Relaxed structures: CdZn5

One point defect at a time was put into CdZn5: Zn vacancy (site 2 of 3); Zn vacancy (site 3 of 3); Cd vacancy. The perfect cell has 24 atoms. Its lattice was held, and the atoms relaxed.

CdZn5 (P-6m2), relaxed in r2SCAN (VASP):
{"group": "P-6m2", "cell": {"a": 2.842, "c": 13.34}, "sites": [["Cd", "1a", 0, 0, 0], ["Zn", "1f", "2/3", "1/3", 0.5], ["Zn", "2g", 0, 0, 0.3428], ["Zn", "2i", "2/3", "1/3", 0.186]]}

CdZn5 (P-6m2), relaxed in PBE (Quantum ESPRESSO):
{"group": "P-6m2", "cell": {"a": 2.884, "c": 13.548}, "sites": [["Cd", "1a", 0, 0, 0], ["Zn", "1d", "1/3", "2/3", 0.5], ["Zn", "2g", 0, 0, 0.3426], ["Zn", "2h", "1/3", "2/3", 0.1856]]}

A neutral Zn vacancy (site 2 of 3) in CdZn5 (P-6m2), 24-atom cell, relaxed in r2SCAN (VASP):
{"group": "P3m1", "cell": {"a": 5.685, "c": 13.34}, "sites": [["Cd", "1b", "1/3", "2/3", 0.9805], ["Cd", "3d", 0.3341, 0.1671, 0.0099], ["Zn", "1a", 0, 0, 0.1945], ["Zn", "1a", 0, 0, 0.4955], ["Zn", "1a", 0, 0, 0.8139], ["Zn", "1b", "1/3", "2/3", 0.6552], ["Zn", "3d", 0.0167, 0.5083, 0.494], ["Zn", "3d", 0.0282, 0.5141, 0.1958], ["Zn", "3d", 0.3341, 0.1671, 0.6524], ["Zn", "3d", 0.3438, 0.1719, 0.3442], ["Zn", "3d", 0.505, 0.01, 0.81]]}

A neutral Zn vacancy (site 2 of 3) in CdZn5 (P-6m2), 24-atom cell, relaxed in PBE (Quantum ESPRESSO):
{"group": "P3m1", "cell": {"a": 5.768, "c": 13.548}, "sites": [["Cd", "1b", "1/3", "2/3", 0.9762], ["Cd", "3d", 0.3343, 0.1671, 0.0115], ["Zn", "1a", 0, 0, 0.1945], ["Zn", "1a", 0, 0, 0.4962], ["Zn", "1a", 0, 0, 0.8139], ["Zn", "1b", "1/3", "2/3", 0.6551], ["Zn", "3d", 0.0176, 0.5088, 0.4934], ["Zn", "3d", 0.0289, 0.5144, 0.1969], ["Zn", "3d", 0.3336, 0.1668, 0.6515], ["Zn", "3d", 0.3426, 0.1713, 0.3449], ["Zn", "3d", 0.5064, 0.0127, 0.8093]]}

A neutral Zn vacancy (site 3 of 3) in CdZn5 (P-6m2), 24-atom cell, relaxed in r2SCAN (VASP):
{"group": "P-6m2", "cell": {"a": 5.685, "c": 13.34}, "sites": [["Cd", "1c", "1/3", "2/3", 0], ["Cd", "3j", 0.3333, 0.1666, 0], ["Zn", "2g", 0, 0, 0.1907], ["Zn", "2h", "1/3", "2/3", 0.3473], ["Zn", "3k", 0.5034, 0.0068, 0.5], ["Zn", "6n", 0.3162, 0.1581, 0.3506], ["Zn", "6n", 0.5027, 0.0055, 0.1911]]}

A neutral Zn vacancy (site 3 of 3) in CdZn5 (P-6m2), 24-atom cell, relaxed in PBE (Quantum ESPRESSO):
{"group": "P-6m2", "cell": {"a": 5.768, "c": 13.548}, "sites": [["Cd", "1c", "1/3", "2/3", 0], ["Cd", "3j", 0.3336, 0.1668, 0], ["Zn", "2g", 0, 0, 0.1903], ["Zn", "2h", "1/3", "2/3", 0.3471], ["Zn", "3k", 0.5033, 0.0066, 0.5], ["Zn", "6n", 0.3157, 0.1579, 0.351], ["Zn", "6n", 0.5028, 0.0056, 0.1916]]}

A neutral Cd vacancy in CdZn5 (P-6m2), 24-atom cell, relaxed in r2SCAN (VASP):
{"group": "P-6m2", "cell": {"a": 5.685, "c": 13.34}, "sites": [["Cd", "3j", 0.0013, 0.5007, 0], ["Zn", "1f", "2/3", "1/3", 0.5], ["Zn", "2g", 0, 0, 0.3412], ["Zn", "2i", "2/3", "1/3", 0.1802], ["Zn", "3k", 0.168, 0.3361, 0.5], ["Zn", "6n", 0.003, 0.5015, 0.3383], ["Zn", "6n", 0.1595, 0.319, 0.1771]]}

A neutral Cd vacancy in CdZn5 (P-6m2), 24-atom cell, relaxed in PBE (Quantum ESPRESSO):
{"group": "P-6m2", "cell": {"a": 5.768, "c": 13.548}, "sites": [["Cd", "3j", 0.0013, 0.5007, 0], ["Zn", "1f", "2/3", "1/3", 0.5], ["Zn", "2g", 0, 0, 0.3413], ["Zn", "2i", "2/3", "1/3", 0.1807], ["Zn", "3k", 0.1679, 0.3359, 0.5], ["Zn", "6n", 0.0028, 0.5014, 0.3387], ["Zn", "6n", 0.1598, 0.3196, 0.1771]]}
